Crystal record: BaSrMg3O5 (Imm2)

This crystal was derived from Sr2Zn3O5 (Immm) by replacing Zn by Mg, then replacing 50% of the Sr by Ba in an ordered pattern.

How was it computed?
The geometry is from r2SCAN (our DFT code, 500 eV cutoff) under symmetry constraints. Single-point runs followed with the hybrid HSE06 (our DFT code). Values from PBEsol (our DFT code) follow a separate relaxation.

Computing times, on virtual CPUs of a shared AMD EPYC server
Method | k-points | One run
r2SCAN (our DFT code) | 7×7×7 | 96 s on 1 CPU
PBEsol (our DFT code) | 7×7×7 | 66 s on 1 CPU
r2SCAN (our DFT code, second run) | 7×7×7 | 52 s on 1 CPU
TASK (VASP) | 7×7×7 | not given
r2SCANh (VASP) | 4×4×4 | not given
HSE06 (our DFT code) | 4×4×4 | 64 s on 1 CPU
One run is the wall time to compute the 10-atom cell from scratch, at fixed geometry with those k-points, plus any analysis of its bands, orbitals and charges, which differs between methods.

Where are the atoms?
The crystal is orthorhombic (Imm2). Its primitive cell in extended XYZ format, in Å:
10
Lattice="0 0 3.5171 0 4.1504 0 -9.3399 -2.0752 -1.7585" pbc="T T T"
O -9.258 0 1.759
O -7.319 2.075 1.759
O -1.998 0 0
O -4.308 2.075 0
O -5.106 0 1.759
Mg -9.301 2.075 1.759
Mg -5.329 2.075 1.759
Mg -4.073 0 0
Ba -2.051 2.075 1.759
Sr -7.297 0 0

Ba has 8 O at 2.72 to 2.86 Å; Sr has 8 O at 2.63 to 2.81 Å.

What does the calculation predict?
Property | Method and value
Band gap (eV) | r2SCAN gives 2.25, HSE06 gives 3.11, PBEsol gives 1.67
Formation energy (eV/atom) | r2SCAN gives −2.764, PBEsol gives −2.591
Volume per atom (Å³) | r2SCAN gives 13.63, PBEsol gives 13.49
Harmonic-mean electron mass (m_e) | r2SCAN gives 0.486, PBEsol gives 0.421
Harmonic-mean hole mass (m_e) | r2SCAN gives 0.89, PBEsol gives 0.79
Mean electronic permittivity | r2SCAN gives 3.57, PBEsol gives 3.97

In r2SCAN the gap is direct; the valence edge is mainly O p.

What is known of its stability?
At 0 K, r2SCAN finds it unstable, with imaginary vibration at the zone centre (down to 96i cm⁻¹).